Relaxed structures: Ti2Nb

In Ti2Nb, every Ti atom was replaced by V or Hf. Each began in the structure of Ti2Nb, and the atoms and the lattice relaxed within its symmetry.

V2Nb (P-3m1), held on the lattice of Ti2Nb, spin-polarized, relaxed in PBE (VASP):
{"group": "P-3m1", "cell": {"a": 2.91, "c": 14.522}, "sites": [["Nb", "2d", "1/3", "2/3", 0.0963], ["V", "2d", "1/3", "2/3", 0.4268], ["V", "2d", "1/3", "2/3", 0.7252]]}
